Fe3IrN (Pm-3m)

This crystal was derived from Cr3IrN (Pm-3m) by replacing Cr by Fe.

How was it computed?
We optimised the atoms and lattice with plane-wave PBEsol in VASP, keeping the symmetry. We then ran the hybrid HSE06 (VASP) and r2SCAN+SOC (VASP) on the result. For comparison we relaxed it with the machine-learned potential PET-OMat-S.

Computing times, on virtual CPUs of a shared Intel Xeon server
Method | k-points | One run
PBEsol (VASP) | 10×10×10 | 1.7 min on 1 CPU
r2SCAN+SOC (VASP) | 10×10×10 | 9.4 min on 8 CPUs
r2SCAN (VASP) | 10×10×10 | 2.1 min on 2 CPUs
r2SCAN-L (VASP) | 10×10×10 | 5.6 min on 4 CPUs
HSE12s (VASP) | 5×5×5 | 5.6 min on 16 CPUs
HSE06 (VASP) | 8×8×8 | 12 min on 16 CPUs
PET-OMat-S | n/a | under 1 s on 1 CPU
One run is the wall time to compute the 5-atom cell from scratch, at fixed geometry with those k-points, plus any analysis of its bands, orbitals and charges, which differs between methods. HSE06 (VASP) takes its exact exchange from every second k-point along each axis.

HSE06 tends to make a metal's bands too wide and its moments too large, so a GGA is often nearer to measurement. The density of states is a broadened average over interpolated bands, and can be 20% or more from the value at the Fermi level itself. Bulk Fe3IrN was computed with parallel spins. At its relaxed geometry under PBEsol, the lower of two antiparallel starts ends about 35 meV per magnetic atom higher, and no other order was tried.

Where are the atoms?
The crystal is cubic (Pm-3m). Its primitive cell in POSCAR format:
Fe3IrN
1.0
3.767 0 0
0 3.767 0
0 0 3.767
N Fe Ir
1 3 1
Direct
0.5 0.5 0.5
0 0.5 0.5
0.5 0 0.5
0.5 0.5 0
0 0 0

What does the calculation predict?
Property | Method and value
Formation energy (eV/atom) | PBEsol gives −0.088, PET-OMat-S gives −0.030
Spin moment per atom (μB) | PBEsol gives 1.44, HSE06 gives 1.97, r2SCAN+SOC gives 1.81
Volume per atom (Å³) | PBEsol gives 10.69, PET-OMat-S gives 11.37
Bulk modulus (GPa) | PBEsol gives 236, PET-OMat-S gives 161
Density of states at E_F (states/eV per atom) | PBEsol gives 1.05, HSE06 gives 0.37, r2SCAN+SOC gives 0.71
Shear modulus (GPa) | PBEsol gives 125, PET-OMat-S gives 64
Debye temperature from elasticity (K) | PBEsol gives 493, PET-OMat-S gives 358

It has no band gap in PBEsol, and the states at the Fermi level are mainly Fe d. It has none in HSE06 either.

What is known of its stability?
At 0 K, PBEsol finds no imaginary vibration at the zone centre, though r2SCAN in the program VASP finds it unstable against strain.